Relaxed structures: LiLa2TaO6

Films of LiLa2TaO6 with (010) faces were cut to different thicknesses. Each has the bulk's composition, and bare surfaces. Indices refer to the conventional cell of the ordered crystal (P21/c). The in-plane lattice was held at the bulk's, and all atoms relaxed.

The (010) surface of LiLa2TaO6 (P21/c), 5.8 Å film, relaxed in PBEsol (VASP):
20
Lattice="5.5845 0 0 -0.056 7.9035 0 0 0 18.3511" pbc="T T F"
O 1.294 0.081 6.637
O 0.879 3.768 6.889
La 0.208 5.817 7.211
O 3.235 1.942 7.614
La 5.56 1.96 7.798
Ta 2.674 0.125 7.948
Li 2.574 3.841 7.991
O 2.263 6.029 8.164
O 4.479 7.563 8.27
O 4.505 4.441 8.829
O 1.741 0.489 9.522
O 1.715 3.611 10.081
O 5.084 2.077 10.187
Ta 5.438 4.077 10.403
Li 5.338 7.793 10.361
La 2.74 5.912 10.553
O 0.414 5.893 10.737
La 3.028 1.865 11.14
O 3.643 7.72 11.462
O 4.058 4.033 11.714

The (010) surface of LiLa2TaO6 (P21/c), 8.6 Å film, relaxed in PBEsol (VASP):
30
Lattice="5.5845 0 0 -0.056 7.9035 0 0 0 21.2308" pbc="T T F"
O 0.531 3.778 6.732
O 0.91 0.159 6.763
La 5.506 5.81 7.258
O 3.073 1.907 7.443
Li 2.278 3.796 7.645
O 2.194 6.01 7.806
Ta 2.475 0.139 7.873
La 5.354 2.051 7.875
O 4.211 7.529 8.501
O 4.528 4.457 8.983
O 1.684 0.397 9.536
O 1.628 3.629 9.564
La 2.83 5.812 10.156
O 4.982 2.063 10.343
Li 0 0 10.615
Ta -0.028 3.952 10.615
O 0.546 5.841 10.888
La 2.698 2.092 11.075
O 3.901 4.274 11.667
O 3.845 7.506 11.695
O 1 3.447 12.248
O 1.318 0.375 12.73
O 3.335 1.894 13.425
La 0.175 5.852 13.356
Ta 3.054 7.765 13.358
Li 3.251 4.108 13.586
O 2.456 5.997 13.788
La 0.022 2.093 13.973
O 4.997 4.125 14.499
O 4.618 7.744 14.468

The (010) surface of LiLa2TaO6 (P21/c), 11.5 Å film, relaxed in PBEsol (VASP):
40
Lattice="5.5845 0 0 -0.056 7.9035 0 0 0 24.1106" pbc="T T F"
O 1.023 0.134 6.737
O 0.665 3.777 6.754
La 0.049 5.796 7.322
O 3.212 1.887 7.392
Li 2.429 3.804 7.666
Ta 2.599 0.126 7.834
La 5.484 2.028 7.846
O 2.333 6.005 7.809
O 4.322 7.537 8.534
O 4.597 4.4 8.986
O 1.777 0.428 9.471
O 1.734 3.61 9.573
La 2.952 5.864 10.198
O 5.093 2.047 10.353
Li 0.099 0.079 10.637
Ta 0.08 3.921 10.589
O 0.603 5.857 10.765
La 2.822 2.035 11.028
O 4.036 4.326 11.693
O 3.848 7.47 11.821
O 1.084 3.519 12.29
O 1.272 0.374 12.417
La 0.002 5.987 13.082
O 3.423 1.905 13.345
Li 2.864 4.031 13.474
Ta 2.844 7.873 13.522
O 2.273 5.999 13.758
La 0.188 1.912 13.913
O 4.498 7.561 14.538
O 4.541 4.38 14.64
O 1.832 0.449 15.124
O 1.557 3.585 15.577
O 5.154 2.053 16.301
Ta 5.363 4.078 16.277
La 2.664 5.98 16.265
Li 5.193 7.756 16.444
O 0.391 5.839 16.719
La 2.869 1.845 16.789
O 3.787 4.086 17.374
O 3.429 7.729 17.357
